Monoclinic Y4HfZrAs5P from first principles

This crystal was derived from Y2HfP3 (P-3m1) by replacing 83.3% of the P by As in an ordered pattern, then replacing 50% of the Hf by Zr in an ordered pattern.

Method
Structure relaxed by r2SCAN in the program VASP. Relaxed separately: PBEsol (VASP) and the machine-learned potential MACE-MPA-0.

Computing times, on virtual CPUs of a shared Intel Xeon server
Method | k-points | One run
r2SCAN (VASP) | 8×5×8 | not given
r2SCAN (GPAW) | 8×5×8 | 32 min on 8 CPUs
PBEsol (VASP) | 8×5×8 | not given
revTPSS (VASP) | 8×5×8 | not given
MACE-MPA-0 | n/a | under 1 s on 1 CPU
One run is the wall time to compute the 12-atom cell from scratch, at fixed geometry with those k-points, plus any analysis of its bands, orbitals and charges, which differs between methods.

The formation energy's elemental references include orthorhombic P. The density of states is a broadened average over interpolated bands, and can be 20% or more from the value at the Fermi level itself.

Structure
The crystal is monoclinic (Cm). Its primitive cell in extended XYZ format, in Å:
12
Lattice="-3.9829 0 0 0 -2.2864 -6.5097 1.9914 -10.4227 0.0021" pbc="T T T"
As -1.991 -5.807 -1.607
As 0 -6.924 -4.894
As -1.991 -3.33 -4.903
As 0 -2.151 -1.704
As 0 -9.383 -1.603
P -1.991 -10.534 -4.812
Y -1.991 -8.166 -3.256
Y 0 -9.332 -6.45
Y 0 -4.587 -3.25
Y -1.991 -3.415 -0.034
Zr -1.991 -12.66 -6.468
Hf 0 -11.532 -3.318

Stability
At 0 K, MACE-MPA-0 finds no imaginary vibration in a supercell of 48 atoms.

Properties
Property | r2SCAN | PBEsol | MACE-MPA-0
Formation energy (eV/atom) | −1.651 | −1.454 | −1.408
Volume per atom (Å³) | 22.52 | 21.78 | 22.57
Bulk modulus (GPa) | n/a | n/a | 92
Density of states within 0.4 eV of E_F (states/eV per atom) | 0.28 | 0.29 | n/a

It has no band gap in r2SCAN, and the states at the Fermi level are mainly Zr d, Y d and Hf d.